Relaxed structures: InAl4P4Sb

One point defect at a time was put into InAl4P4Sb: P vacancy (site 4 of 4); P-on-In antisite. The perfect cell has 40 atoms. Its lattice was held, and the atoms relaxed.

A neutral P vacancy (site 4 of 4) in InAl4P4Sb (R3m), 40-atom cell, spin-polarized, relaxed in r2SCAN:
{"group": "R3m", "cell": {"a": 8.055, "c": 49.441}, "sites": [["Al", "3a", 0, 0, 0.0974], ["Al", "3a", 0, 0, 0.3039], ["Al", "3a", 0, 0, 0.4667], ["Al", "3a", 0, 0, 0.7033], ["Al", "9b", 0.0014, 0.5007, 0.1001], ["Al", "9b", 0.0018, 0.5009, 0.3054], ["Al", "9b", 0.1677, 0.3354, 0.0351], ["Al", "9b", 0.1705, 0.3411, 0.8268], ["In", "3a", 0, 0, 0.9058], ["In", "9b", 0.1687, 0.3373, 0.2364], ["P", "3a", 0, 0, 0.0493], ["P", "3a", 0, 0, 0.2552], ["P", "3a", 0, 0, 0.6546], ["P", "9b", 0.0031, 0.5015, 0.2574], ["P", "9b", 0.0039, 0.5019, 0.0513], ["P", "9b", 0.1675, 0.335, 0.9865], ["P", "9b", 0.1676, 0.3353, 0.7793], ["Sb", "3a", 0, 0, 0.8488], ["Sb", "9b", 0.1873, 0.3745, 0.1784]]}

A neutral P vacancy (site 4 of 4) in InAl4P4Sb (R3m), 40-atom cell, spin-polarized, relaxed in PBEsol:
{"group": "R3m", "cell": {"a": 8.036, "c": 49.276}, "sites": [["Al", "3a", 0, 0, 0.2036], ["Al", "3a", 0, 0, 0.5974], ["Al", "3a", 0, 0, 0.804], ["Al", "3a", 0, 0, 0.9652], ["Al", "9b", 0.002, 0.501, 0.8055], ["Al", "9b", 0.0042, 0.5021, 0.6003], ["Al", "9b", 0.1678, 0.3357, 0.5351], ["Al", "9b", 0.1723, 0.3447, 0.3269], ["In", "3a", 0, 0, 0.4059], ["In", "9b", 0.1685, 0.3369, 0.7365], ["P", "3a", 0, 0, 0.1547], ["P", "3a", 0, 0, 0.5491], ["P", "3a", 0, 0, 0.7552], ["P", "9b", 0.0033, 0.5017, 0.7573], ["P", "9b", 0.004, 0.502, 0.5514], ["P", "9b", 0.1675, 0.335, 0.4865], ["P", "9b", 0.1676, 0.3353, 0.2792], ["Sb", "3a", 0, 0, 0.3488], ["Sb", "9b", 0.1913, 0.3827, 0.6785]]}

A neutral P vacancy (site 4 of 4) in InAl4P4Sb (R3m), 40-atom cell, spin-polarized, relaxed in r2SCAN+D3(BJ)-ATM:
{"group": "R3m", "cell": {"a": 8.029, "c": 49.243}, "sites": [["Al", "3a", 0, 0, 0.2034], ["Al", "3a", 0, 0, 0.5974], ["Al", "3a", 0, 0, 0.8039], ["Al", "3a", 0, 0, 0.9667], ["Al", "9b", 0.0019, 0.501, 0.8055], ["Al", "9b", 0.0023, 0.5011, 0.6002], ["Al", "9b", 0.1678, 0.3355, 0.5351], ["Al", "9b", 0.1707, 0.3415, 0.3269], ["In", "3a", 0, 0, 0.4059], ["In", "9b", 0.1687, 0.3375, 0.7363], ["P", "3a", 0, 0, 0.1547], ["P", "3a", 0, 0, 0.5492], ["P", "3a", 0, 0, 0.7551], ["P", "9b", 0.0033, 0.5017, 0.7574], ["P", "9b", 0.0041, 0.502, 0.5513], ["P", "9b", 0.1675, 0.3351, 0.4865], ["P", "9b", 0.1676, 0.3353, 0.2793], ["Sb", "3a", 0, 0, 0.3489], ["Sb", "9b", 0.1878, 0.3756, 0.6783]]}

A neutral P-on-In antisite in InAl4P4Sb (R3m), 40-atom cell, relaxed in r2SCAN:
{"group": "R3m", "cell": {"a": 8.055, "c": 49.441}, "sites": [["Al", "3a", 0, 0, 0.2008], ["Al", "3a", 0, 0, 0.5958], ["Al", "3a", 0, 0, 0.8049], ["Al", "3a", 0, 0, 0.9928], ["Al", "9b", 0.0097, 0.5049, 0.9915], ["Al", "9b", 0.1668, 0.3336, 0.93], ["Al", "9b", 0.167, 0.3341, 0.5341], ["Al", "9b", 0.1675, 0.335, 0.1388], ["In", "9b", 0.0021, 0.501, 0.4038], ["P", "3a", 0, 0, 0.1525], ["P", "3a", 0, 0, 0.4098], ["P", "3a", 0, 0, 0.548], ["P", "3a", 0, 0, 0.7572], ["P", "3a", 0, 0, 0.9448], ["P", "9b", 0.0003, 0.5001, 0.5486], ["P", "9b", 0.1672, 0.3344, 0.4862], ["P", "9b", 0.1678, 0.3357, 0.2771], ["P", "9b", 0.176, 0.3519, 0.0911], ["Sb", "3a", 0, 0, 0.3485], ["Sb", "9b", 0.0042, 0.5021, 0.3471]]}

A neutral P-on-In antisite in InAl4P4Sb (R3m), 40-atom cell, relaxed in PBEsol:
{"group": "R3m", "cell": {"a": 8.036, "c": 49.276}, "sites": [["Al", "3a", 0, 0, 0.0961], ["Al", "3a", 0, 0, 0.3049], ["Al", "3a", 0, 0, 0.4928], ["Al", "3a", 0, 0, 0.7007], ["Al", "9b", 0.0116, 0.5058, 0.4917], ["Al", "9b", 0.1667, 0.3334, 0.43], ["Al", "9b", 0.167, 0.3339, 0.034], ["Al", "9b", 0.1675, 0.3349, 0.6386], ["In", "9b", 0.0016, 0.5008, 0.904], ["P", "3a", 0, 0, 0.048], ["P", "3a", 0, 0, 0.2571], ["P", "3a", 0, 0, 0.4447], ["P", "3a", 0, 0, 0.6523], ["P", "3a", 0, 0, 0.9092], ["P", "9b", 0.0002, 0.5001, 0.0485], ["P", "9b", 0.1671, 0.3342, 0.986], ["P", "9b", 0.1674, 0.3349, 0.7772], ["P", "9b", 0.1756, 0.3512, 0.5907], ["Sb", "3a", 0, 0, 0.8501], ["Sb", "9b", 0.0047, 0.5023, 0.8473]]}

A neutral P-on-In antisite in InAl4P4Sb (R3m), 40-atom cell, relaxed in r2SCAN+D3(BJ)-ATM:
{"group": "R3m", "cell": {"a": 8.029, "c": 49.243}, "sites": [["Al", "3a", 0, 0, 0.0959], ["Al", "3a", 0, 0, 0.3049], ["Al", "3a", 0, 0, 0.4928], ["Al", "3a", 0, 0, 0.7008], ["Al", "9b", 0.0103, 0.5052, 0.4915], ["Al", "9b", 0.1668, 0.3336, 0.43], ["Al", "9b", 0.167, 0.3341, 0.0341], ["Al", "9b", 0.1675, 0.335, 0.6388], ["In", "9b", 0.0019, 0.501, 0.9038], ["P", "3a", 0, 0, 0.048], ["P", "3a", 0, 0, 0.2572], ["P", "3a", 0, 0, 0.4448], ["P", "3a", 0, 0, 0.6525], ["P", "3a", 0, 0, 0.9098], ["P", "9b", 0.0002, 0.5001, 0.0486], ["P", "9b", 0.1672, 0.3344, 0.9861], ["P", "9b", 0.1678, 0.3356, 0.7771], ["P", "9b", 0.1759, 0.3519, 0.5911], ["Sb", "3a", 0, 0, 0.8488], ["Sb", "9b", 0.0044, 0.5022, 0.8471]]}
